Monoclinic NaCrHfTe4 from first principles

The starting structure is a calculated one, made by putting other elements into a structure from the Materials Project or the Crystallography Open Database and relaxing it with the learned potential PET-OMat.

The geometry is from r2SCAN (our DFT code, 500 eV cutoff) under symmetry constraints. Single-point runs followed with the hybrid HSE06 (our DFT code). Values from PBEsol (our DFT code) follow a separate relaxation.

Computing times, on virtual CPUs of a shared AMD EPYC server
Method | k-points | One run
r2SCAN (our DFT code) | 9×5×9 | 5.6 min on 6 CPUs
r2SCAN (VASP) | 9×5×9 | not given
PBEsol (our DFT code) | 9×5×9 | 4.8 min on 2 CPUs
LAK (VASP) | 9×5×9 | not given
HISS (our DFT code) | 5×3×5 | 4.5 min on 6 CPUs
HSE06 (our DFT code) | 9×5×9 | 6.1 min on 16 CPUs
PBEsol+DMFT (w2dynamics) | 10×6×10 | not given
One run is the wall time to compute the 7-atom cell from scratch, at fixed geometry with those k-points, plus any analysis of its bands, orbitals and charges, which differs between methods. DMFT's k-points and times are for primitive cells, which can have fewer atoms, and one run covers its bands and all the iterations of its loop.

Spin-orbit coupling is left out of the properties listed below, though the crystal holds Te. Bulk NaCrHfTe4 was computed with parallel spins. At its relaxed geometry under PBEsol, the lower of two antiparallel starts ends within 15 meV per magnetic atom, so the true order is left open.

The crystal is monoclinic (Cm). Its primitive cell in POSCAR format:
NaCrHfTe4
1.0
0 4.0518 0
-0.8586 0 6.8675
7.8899 -2.0259 0.0579
Na Cr Te Hf
1 1 4 1
Direct
0.9993 0.0205 0.9987
0.2479 0.137 0.4958
0.1371 0.4277 0.2742
0.3491 0.8322 0.6982
0.6501 0.9466 0.3002
0.853 0.3122 0.706
0.7466 0.6102 0.4932

At 0 K, the machine-learned potential SevenNet-0 finds no imaginary vibration in a supercell of 28 atoms.

Property | r2SCAN | HSE06 | PBEsol
Band gap (eV) | 0.28 | 0.51 | 0.00
Formation energy (eV/atom) | −0.840 | n/a | −0.579
Spin moment per atom (μB) | 0.43 | 0.43 | 0.43
Volume per atom (Å³) | 31.39 | n/a | 29.61
Harmonic-mean hole mass (m_e) | n/a | 0.38 | n/a

The r2SCAN gap is so narrow that the bands may be crossed or inverted. OFR2 in the program VASP has no result, as it failed a test of convergence. Dynamical mean-field theory (PBEsol+DMFT in w2dynamics; U = 4.5 eV and J = 0.7 eV on Cr d; a static U of 2 eV on Te p) describes the paramagnet at 600 K. Such results depend on U and J, and a gap is typically 0.6 eV off. The paramagnet is an insulator, whose states are 3% Cr d just below the gap and 30% just above. It has a gap of about 0.2 eV and unscreened d moments of up to 3.4 μB.